Relaxed structures: GaSe

Biaxial strain was applied to GaSe in the (0001) plane. Positive strain is tensile. The atoms and the rest of the lattice relaxed, so that the only stress is the imposed one.

GaSe (R3m), +1% biaxial strain in the (0001) plane, relaxed in PBE+D3(BJ) (GPAW):
{"group": "R3m", "cell": {"a": 3.817, "c": 23.638}, "sites": [["Ga", "3a", 0, 0, 0.0521], ["Ga", "3a", 0, 0, 0.9483], ["Se", "3a", 0, 0, 0.5656], ["Se", "3a", 0, 0, 0.768]]}

GaSe (R3m), +2% biaxial strain in the (0001) plane, relaxed in PBE+D3(BJ) (GPAW):
{"group": "R3m", "cell": {"a": 3.855, "c": 23.47}, "sites": [["Ga", "3a", 0, 0, 0.0521], ["Ga", "3a", 0, 0, 0.9475], ["Se", "3a", 0, 0, 0.2321], ["Se", "3a", 0, 0, 0.4343]]}
